Relaxed structures: SnPt4S10

Hydrostatic pressure was applied to SnPt4S10. The atoms and the lattice relaxed at each pressure.

SnPt4S10 (C2/m), relaxed in rev-vdW-DF2 (VASP):
{"group": "C2/m", "cell": {"a": 21.359, "b": 3.601, "c": 8.166, "beta": 110.33}, "sites": [["Pt", "4i", 0.1011, 0, 0.2973], ["Pt", "4i", 0.1988, 0.5, 0.0952], ["S", "4i", 0.0217, 0.5, 0.2109], ["S", "4i", 0.0923, 0, 0.5832], ["S", "4i", 0.1187, 0, 0.0217], ["S", "4i", 0.1808, 0.5, 0.369], ["S", "4i", 0.2216, 0.5, 0.8272], ["Sn", "2d", 0, 0.5, 0.5]]}

SnPt4S10 (C2/m), at 1.5 GPa, relaxed in r2SCAN+D3(BJ) (VASP):
{"group": "C2/m", "cell": {"a": 21.107, "b": 3.565, "c": 8.051, "beta": 110.74}, "sites": [["Pt", "4i", 0.1011, 0, 0.2983], ["Pt", "4i", 0.1988, 0.5, 0.0955], ["S", "4i", 0.0209, 0.5, 0.2106], ["S", "4i", 0.092, 0, 0.5861], ["S", "4i", 0.118, 0, 0.0206], ["S", "4i", 0.1814, 0.5, 0.3718], ["S", "4i", 0.2211, 0.5, 0.8254], ["Sn", "2d", 0, 0.5, 0.5]]}

SnPt4S10 (C2/m), at 1.5 GPa, relaxed in rev-vdW-DF2 (VASP):
{"group": "C2/m", "cell": {"a": 20.945, "b": 3.6, "c": 8.007, "beta": 111.87}, "sites": [["Pt", "4i", 0.1008, 0, 0.9047], ["Pt", "4i", 0.1983, 0.5, 0.3026], ["S", "4i", 0.019, 0.5, 0.8327], ["S", "4i", 0.0945, 0, 0.5987], ["S", "4i", 0.1159, 0, 0.2177], ["S", "4i", 0.1827, 0.5, 0.9908], ["S", "4i", 0.2201, 0.5, 0.6187], ["Sn", "2d", 0, 0.5, 0.5]]}

SnPt4S10 (C2/m), at 3 GPa, relaxed in r2SCAN+D3(BJ) (VASP):
{"group": "C2/m", "cell": {"a": 20.882, "b": 3.563, "c": 7.942, "beta": 112.2}, "sites": [["Pt", "4i", 0.1009, 0, 0.9037], ["Pt", "4i", 0.1984, 0.5, 0.3022], ["S", "4i", 0.0191, 0.5, 0.8312], ["S", "4i", 0.0935, 0, 0.5962], ["S", "4i", 0.1161, 0, 0.2167], ["S", "4i", 0.1827, 0.5, 0.9898], ["S", "4i", 0.2201, 0.5, 0.6186], ["Sn", "2d", 0, 0.5, 0.5]]}

SnPt4S10 (C2/m), at 3 GPa, relaxed in rev-vdW-DF2 (VASP):
{"group": "C2/m", "cell": {"a": 20.304, "b": 3.598, "c": 7.9, "beta": 110.37}, "sites": [["Pt", "4i", 0.1008, 0, 0.9044], ["Pt", "4i", 0.198, 0.5, 0.3025], ["S", "4i", 0.0173, 0.5, 0.8331], ["S", "4i", 0.096, 0, 0.5965], ["S", "4i", 0.1141, 0, 0.2187], ["S", "4i", 0.1841, 0.5, 0.989], ["S", "4i", 0.2189, 0.5, 0.6202], ["Sn", "2d", 0, 0.5, 0.5]]}

SnPt4S10 (C2/m), at 4.5 GPa, relaxed in r2SCAN+D3(BJ) (VASP):
{"group": "C2/m", "cell": {"a": 20.362, "b": 3.56, "c": 7.854, "beta": 111.01}, "sites": [["Pt", "4i", 0.1009, 0, 0.9035], ["Pt", "4i", 0.1982, 0.5, 0.3021], ["S", "4i", 0.0178, 0.5, 0.8315], ["S", "4i", 0.0947, 0, 0.5945], ["S", "4i", 0.1147, 0, 0.2176], ["S", "4i", 0.1838, 0.5, 0.9885], ["S", "4i", 0.2192, 0.5, 0.6199], ["Sn", "2d", 0, 0.5, 0.5]]}

SnPt4S10 (C2/m), at 4.5 GPa, relaxed in rev-vdW-DF2 (VASP):
{"group": "C2/m", "cell": {"a": 19.827, "b": 3.595, "c": 7.819, "beta": 109.19}, "sites": [["Pt", "4i", 0.1011, 0, 0.9037], ["Pt", "4i", 0.198, 0.5, 0.302], ["S", "4i", 0.0163, 0.5, 0.8334], ["S", "4i", 0.097, 0, 0.5939], ["S", "4i", 0.1129, 0, 0.2188], ["S", "4i", 0.1856, 0.5, 0.9868], ["S", "4i", 0.2177, 0.5, 0.6209], ["Sn", "2d", 0, 0.5, 0.5]]}

SnPt4S10 (C2/m), at 6 GPa, relaxed in r2SCAN+D3(BJ) (VASP):
{"group": "C2/m", "cell": {"a": 19.943, "b": 3.557, "c": 7.783, "beta": 110.01}, "sites": [["Pt", "4i", 0.1009, 0, 0.9032], ["Pt", "4i", 0.1981, 0.5, 0.3019], ["S", "4i", 0.0167, 0.5, 0.8318], ["S", "4i", 0.0956, 0, 0.593], ["S", "4i", 0.1136, 0, 0.2181], ["S", "4i", 0.1848, 0.5, 0.9871], ["S", "4i", 0.2184, 0.5, 0.6207], ["Sn", "2d", 0, 0.5, 0.5]]}

SnPt4S10 (C2/m), at 6 GPa, relaxed in rev-vdW-DF2 (VASP):
{"group": "C2/m", "cell": {"a": 19.491, "b": 3.589, "c": 7.759, "beta": 108.37}, "sites": [["Pt", "4i", 0.1011, 0, 0.9034], ["Pt", "4i", 0.198, 0.5, 0.3017], ["S", "4i", 0.0154, 0.5, 0.8337], ["S", "4i", 0.0978, 0, 0.5926], ["S", "4i", 0.112, 0, 0.2192], ["S", "4i", 0.1865, 0.5, 0.9855], ["S", "4i", 0.217, 0.5, 0.6216], ["Sn", "2d", 0, 0.5, 0.5]]}
